RbKCdTe (F-43m)

RbKCdTe was modelled from RbKHgTe (F-43m) by replacing Hg by Cd.

How was it computed?
PBEsol: plane-wave DFT (Quantum ESPRESSO), gave the structure
HSE06: hybrid DFT (VASP), relaxed for itself
PET-MAD-S 1.6: machine-learned potential, relaxed for itself
r2SCAN: meta-GGA DFT (GPAW), relaxed for itself

Computing times, on virtual CPUs of a shared AMD EPYC server
Method | k-points | One run
PBEsol (Quantum ESPRESSO) | 6×6×6 | 1.9 min on 1 CPU
r2SCAN (GPAW) | 6×6×6 | not given
MGGAC (VASP) | 6×6×6 | not given
RS-DDH (VASP) | 3×3×3 | not given
HSE06 (VASP) | 3×3×3 | not given
RPA@r2SCAN (VASP) | n/a | not given
PET-MAD-S 1.6 | n/a | under 1 s on 1 CPU
One run is the wall time to compute the 4-atom cell from scratch, at fixed geometry with those k-points, plus any analysis of its bands, orbitals and charges, which differs between methods. One run of RS-DDH (VASP) leaves out the run for its permittivity. Semilocal runs correct the energies, forces and stresses of HSE06 (VASP) for a coarse k-mesh, and a single run's time leaves them out. The RPA's time for a cell covers about twenty starts of its program, on the primitive cell and several k-meshes, which count as one run.

Spin-orbit coupling is left out of the properties listed below, though the crystal holds Te. The HSE06 k-mesh is coarse, which can put its gap about 0.05 eV off.

What does the calculation predict?
Property | PBEsol | HSE06 | PET-MAD-S 1.6 | r2SCAN
Band gap (eV) | 1.42 | 1.96 | n/a | 1.79
Formation energy (eV/atom) | −0.557 | −0.657 | −0.738 | −0.721
Volume per atom (Å³) | 36.58 | 39.59 | 38.51 | 38.58
Bulk modulus (GPa) | 16 | 14 | 15 | 15
Harmonic-mean electron mass (m_e) | 0.346 | 0.352 | n/a | 0.380
Harmonic-mean hole mass (m_e) | 0.41 | 0.45 | n/a | 0.47
Long-wavelength refractive index | 2.78 | n/a | n/a | n/a
Shear modulus (GPa) | 9 | 8 | 9 | 9
Debye temperature from elasticity (K) | 148 | 139 | 148 | 146
Highest TO phonon at Γ (cm⁻¹) | 103 | 95 | 100 | 99

In PBEsol the gap is direct; the valence edge is mainly Te p and Cd s.

What is known of its stability?
At 0 K, PBEsol finds no imaginary vibration at the zone centre, though PET-MAD-S 1.6 finds a vibration that is very soft or unstable. The RPA's numerical error is about 5 meV per atom in a crystal with a clear gap and 15 in one without, or at times three times that, so it doesn't resolve smaller differences. In RPA@r2SCAN (VASP), at the PBEsol geometry and so with some strain energy, this crystal's formation energy from the elements is −0.746 eV/atom.

Where are the atoms?
The crystal is cubic, F-43m (No. 216), with a = 8.365 Å. Its sites are K 4b (0, 0, 1/2); Rb 4a (0, 0, 0); Te 4d (1/4, 1/4, 3/4); Cd 4c (1/4, 1/4, 1/4).